Relaxed structures: In3GaAlP5

In In3GaAlP5, every P atom was replaced by N, As or Sb. Each began in the structure of In3GaAlP5, and the atoms and the lattice relaxed within its symmetry.

In3GaAlP5 (R3m), relaxed in LDA (SIESTA):
{"group": "R3m", "cell": {"a": 4.021, "c": 49.364}, "sites": [["Al", "3a", 0, 0, 0.6009], ["Ga", "3a", 0, 0, 0.3992], ["In", "3a", 0, 0, 0.2013], ["In", "3a", 0, 0, 0.7983], ["In", "3a", 0, 0, 0.9997], ["P", "3a", 0, 0, 0.1503], ["P", "3a", 0, 0, 0.3517], ["P", "3a", 0, 0, 0.5533], ["P", "3a", 0, 0, 0.7469], ["P", "3a", 0, 0, 0.9483]]}

In3GaAlN5 (R3m), relaxed in r2SCAN (VASP):
{"group": "R3m", "cell": {"a": 3.372, "c": 41.751}, "sites": [["Al", "3a", 0, 0, 0.3996], ["Ga", "3a", 0, 0, 0.6018], ["In", "3a", 0, 0, 0.001], ["In", "3a", 0, 0, 0.202], ["In", "3a", 0, 0, 0.7974], ["N", "3a", 0, 0, 0.0534], ["N", "3a", 0, 0, 0.2541], ["N", "3a", 0, 0, 0.4441], ["N", "3a", 0, 0, 0.6478], ["N", "3a", 0, 0, 0.8487]]}

In3GaAlN5 (R3m), relaxed in PBEsol (VASP):
{"group": "R3m", "cell": {"a": 3.366, "c": 41.649}, "sites": [["Al", "3a", 0, 0, 0.3995], ["Ga", "3a", 0, 0, 0.6017], ["In", "3a", 0, 0, 0.001], ["In", "3a", 0, 0, 0.2021], ["In", "3a", 0, 0, 0.7975], ["N", "3a", 0, 0, 0.0533], ["N", "3a", 0, 0, 0.2542], ["N", "3a", 0, 0, 0.4442], ["N", "3a", 0, 0, 0.6478], ["N", "3a", 0, 0, 0.8488]]}

In3GaAlN5 (R3m), relaxed in LDA (SIESTA):
{"group": "R3m", "cell": {"a": 3.347, "c": 41.463}, "sites": [["Al", "3a", 0, 0, 0.6006], ["Ga", "3a", 0, 0, 0.3983], ["In", "3a", 0, 0, 0.2027], ["In", "3a", 0, 0, 0.7978], ["In", "3a", 0, 0, 0.9989], ["N", "3a", 0, 0, 0.1513], ["N", "3a", 0, 0, 0.3521], ["N", "3a", 0, 0, 0.5559], ["N", "3a", 0, 0, 0.7458], ["N", "3a", 0, 0, 0.9466]]}

In3GaAlAs5 (R3m), relaxed in r2SCAN (VASP):
{"group": "R3m", "cell": {"a": 4.195, "c": 51.514}, "sites": [["Al", "3a", 0, 0, 0.6008], ["As", "3a", 0, 0, 0.1504], ["As", "3a", 0, 0, 0.3515], ["As", "3a", 0, 0, 0.5533], ["As", "3a", 0, 0, 0.7471], ["As", "3a", 0, 0, 0.9483], ["Ga", "3a", 0, 0, 0.3991], ["In", "3a", 0, 0, 0.2014], ["In", "3a", 0, 0, 0.7984], ["In", "3a", 0, 0, 0.9997]]}

In3GaAlAs5 (R3m), relaxed in LDA (SIESTA):
{"group": "R3m", "cell": {"a": 4.17, "c": 51.153}, "sites": [["Al", "3a", 0, 0, 0.3991], ["As", "3a", 0, 0, 0.0517], ["As", "3a", 0, 0, 0.2529], ["As", "3a", 0, 0, 0.4468], ["As", "3a", 0, 0, 0.6485], ["As", "3a", 0, 0, 0.8497], ["Ga", "3a", 0, 0, 0.6007], ["In", "3a", 0, 0, 0.0003], ["In", "3a", 0, 0, 0.2016], ["In", "3a", 0, 0, 0.7987]]}

In3GaAlSb5 (R3m), relaxed in r2SCAN (VASP):
{"group": "R3m", "cell": {"a": 4.524, "c": 55.471}, "sites": [["Al", "3a", 0, 0, 0.3992], ["Ga", "3a", 0, 0, 0.6006], ["In", "3a", 0, 0, 0], ["In", "3a", 0, 0, 0.2015], ["In", "3a", 0, 0, 0.799], ["Sb", "3a", 0, 0, 0.0513], ["Sb", "3a", 0, 0, 0.2526], ["Sb", "3a", 0, 0, 0.4474], ["Sb", "3a", 0, 0, 0.6485], ["Sb", "3a", 0, 0, 0.8499]]}

In3GaAlSb5 (R3m), relaxed in PBEsol (VASP):
{"group": "R3m", "cell": {"a": 4.505, "c": 55.198}, "sites": [["Al", "3a", 0, 0, 0.3992], ["Ga", "3a", 0, 0, 0.6004], ["In", "3a", 0, 0, 0], ["In", "3a", 0, 0, 0.2016], ["In", "3a", 0, 0, 0.7991], ["Sb", "3a", 0, 0, 0.0512], ["Sb", "3a", 0, 0, 0.2527], ["Sb", "3a", 0, 0, 0.4475], ["Sb", "3a", 0, 0, 0.6485], ["Sb", "3a", 0, 0, 0.85]]}

In3GaAlSb5 (R3m), relaxed in LDA (SIESTA):
{"group": "R3m", "cell": {"a": 4.478, "c": 54.863}, "sites": [["Al", "3a", 0, 0, 0.3991], ["Ga", "3a", 0, 0, 0.6004], ["In", "3a", 0, 0, 0.0001], ["In", "3a", 0, 0, 0.2015], ["In", "3a", 0, 0, 0.7991], ["Sb", "3a", 0, 0, 0.0513], ["Sb", "3a", 0, 0, 0.2526], ["Sb", "3a", 0, 0, 0.4475], ["Sb", "3a", 0, 0, 0.6485], ["Sb", "3a", 0, 0, 0.85]]}

In3GaAlAs5 (R3m), held on the lattice of In3GaAlP5, relaxed in r2SCAN (VASP):
{"group": "R3m", "cell": {"a": 4.047, "c": 49.728}, "sites": [["Al", "3a", 0, 0, 0.3988], ["As", "3a", 0, 0, 0.0519], ["As", "3a", 0, 0, 0.2533], ["As", "3a", 0, 0, 0.4464], ["As", "3a", 0, 0, 0.6482], ["As", "3a", 0, 0, 0.8496], ["Ga", "3a", 0, 0, 0.6006], ["In", "3a", 0, 0, 0.0005], ["In", "3a", 0, 0, 0.202], ["In", "3a", 0, 0, 0.7987]]}

In3GaAlAs5 (R3m), held on the lattice of In3GaAlP5, relaxed in PBEsol (VASP):
{"group": "R3m", "cell": {"a": 4.035, "c": 49.541}, "sites": [["Al", "3a", 0, 0, 0.6013], ["As", "3a", 0, 0, 0.1503], ["As", "3a", 0, 0, 0.3518], ["As", "3a", 0, 0, 0.5536], ["As", "3a", 0, 0, 0.7467], ["As", "3a", 0, 0, 0.9481], ["Ga", "3a", 0, 0, 0.3995], ["In", "3a", 0, 0, 0.2012], ["In", "3a", 0, 0, 0.798], ["In", "3a", 0, 0, 0.9995]]}

In3GaAlAs5 (R3m), held on the lattice of In3GaAlP5, relaxed in LDA (SIESTA):
{"group": "R3m", "cell": {"a": 4.021, "c": 49.363}, "sites": [["Al", "3a", 0, 0, 0.3986], ["As", "3a", 0, 0, 0.0519], ["As", "3a", 0, 0, 0.2533], ["As", "3a", 0, 0, 0.4464], ["As", "3a", 0, 0, 0.6483], ["As", "3a", 0, 0, 0.8497], ["Ga", "3a", 0, 0, 0.6005], ["In", "3a", 0, 0, 0.0006], ["In", "3a", 0, 0, 0.202], ["In", "3a", 0, 0, 0.7987]]}
